Relaxed structures: Fe3PtPdNi7

In Fe3PtPdNi7, every Fe atom was replaced by Mn, Co or Ru. Each began in the structure of Fe3PtPdNi7, and the atoms and the lattice relaxed within its symmetry.

Fe3PtPdNi7 (Fmmm), spin-polarized, relaxed in PBEsol:
{"group": "Fmmm", "cell": {"a": 7.157, "b": 7.191, "c": 21.402}, "sites": [["Fe", "8c", 0, 0.25, 0.25], ["Fe", "16m", 0, 0.2499, 0.0785], ["Ni", "4a", 0, 0, 0], ["Ni", "4b", 0, 0, 0.5], ["Ni", "8d", 0.25, 0, 0.25], ["Ni", "8e", 0.25, 0.25, 0], ["Ni", "16j", 0.25, 0.25, 0.1644], ["Ni", "16n", 0.2496, 0, 0.4208], ["Pd", "8i", 0, 0, 0.1643], ["Pt", "8i", 0, 0, 0.3353]]}

Fe3PtPdNi7 (Fmmm), spin-polarized, relaxed in r2SCAN:
{"group": "Fmmm", "cell": {"a": 7.206, "b": 7.228, "c": 21.631}, "sites": [["Fe", "8c", 0, 0.25, 0.25], ["Fe", "16m", 0, 0.2499, 0.0786], ["Ni", "4a", 0, 0, 0], ["Ni", "4b", 0, 0, 0.5], ["Ni", "8d", 0.25, 0, 0.25], ["Ni", "8e", 0.25, 0.25, 0], ["Ni", "16j", 0.25, 0.25, 0.1644], ["Ni", "16n", 0.2498, 0, 0.4207], ["Pd", "8i", 0, 0, 0.1643], ["Pt", "8i", 0, 0, 0.3353]]}

Mn3PtPdNi7 (Fmmm), spin-polarized, relaxed in r2SCAN:
{"group": "Fmmm", "cell": {"a": 7.273, "b": 7.31, "c": 21.821}, "sites": [["Mn", "8c", 0, 0.25, 0.25], ["Mn", "16m", 0, 0.2499, 0.4214], ["Ni", "4a", 0, 0, 0], ["Ni", "4b", 0, 0, 0.5], ["Ni", "8d", 0.25, 0, 0.25], ["Ni", "8e", 0.25, 0.25, 0], ["Ni", "16j", 0.25, 0.25, 0.1642], ["Ni", "16n", 0.2497, 0, 0.4209], ["Pd", "8i", 0, 0, 0.1643], ["Pt", "8i", 0, 0, 0.3354]]}

Co3PtPdNi7 (Fmmm), spin-polarized, relaxed in r2SCAN:
{"group": "Fmmm", "cell": {"a": 7.159, "b": 7.173, "c": 21.562}, "sites": [["Co", "8d", 0.25, 0, 0.25], ["Co", "16n", 0.2498, 0, 0.0781], ["Ni", "4a", 0, 0, 0], ["Ni", "4b", 0, 0, 0.5], ["Ni", "8c", 0, 0.25, 0.25], ["Ni", "8e", 0.25, 0.25, 0], ["Ni", "16j", 0.25, 0.25, 0.164], ["Ni", "16m", 0, 0.2493, 0.0791], ["Pd", "8i", 0, 0, 0.3362], ["Pt", "8i", 0, 0, 0.1647]]}

Ru3PtPdNi7 (Fmmm), relaxed in r2SCAN:
{"group": "Fmmm", "cell": {"a": 7.056, "b": 7.4, "c": 22.141}, "sites": [["Ni", "4a", 0, 0, 0], ["Ni", "4b", 0, 0, 0.5], ["Ni", "8d", 0.25, 0, 0.25], ["Ni", "8e", 0.25, 0.25, 0], ["Ni", "16j", 0.25, 0.25, 0.1653], ["Ni", "16n", 0.2499, 0, 0.0786], ["Pd", "8i", 0, 0, 0.1642], ["Pt", "8i", 0, 0, 0.3356], ["Ru", "8c", 0, 0.25, 0.25], ["Ru", "16m", 0, 0.2493, 0.4215]]}

Ru3PtPdNi7 (Fmmm), held on the lattice of Fe3PtPdNi7, relaxed in PBEsol:
{"group": "Fmmm", "cell": {"a": 7.157, "b": 7.191, "c": 21.402}, "sites": [["Ni", "4a", 0, 0, 0], ["Ni", "4b", 0, 0, 0.5], ["Ni", "8d", 0.25, 0, 0.25], ["Ni", "8e", 0.25, 0.25, 0], ["Ni", "16j", 0.25, 0.25, 0.1651], ["Ni", "16n", 0.25, 0, 0.4208], ["Pd", "8i", 0, 0, 0.1643], ["Pt", "8i", 0, 0, 0.3357], ["Ru", "8c", 0, 0.25, 0.25], ["Ru", "16m", 0, 0.25, 0.0783]]}

Ru3PtPdNi7 (Fmmm), held on the lattice of Fe3PtPdNi7, relaxed in r2SCAN:
{"group": "Fmmm", "cell": {"a": 7.207, "b": 7.229, "c": 21.628}, "sites": [["Ni", "4a", 0, 0, 0], ["Ni", "4b", 0, 0, 0.5], ["Ni", "8d", 0.25, 0, 0.25], ["Ni", "8e", 0.25, 0.25, 0], ["Ni", "16j", 0.25, 0.25, 0.1651], ["Ni", "16n", 0.2499, 0, 0.4211], ["Pd", "8i", 0, 0, 0.1642], ["Pt", "8i", 0, 0, 0.3358], ["Ru", "8c", 0, 0.25, 0.25], ["Ru", "16m", 0, 0.2498, 0.4221]]}
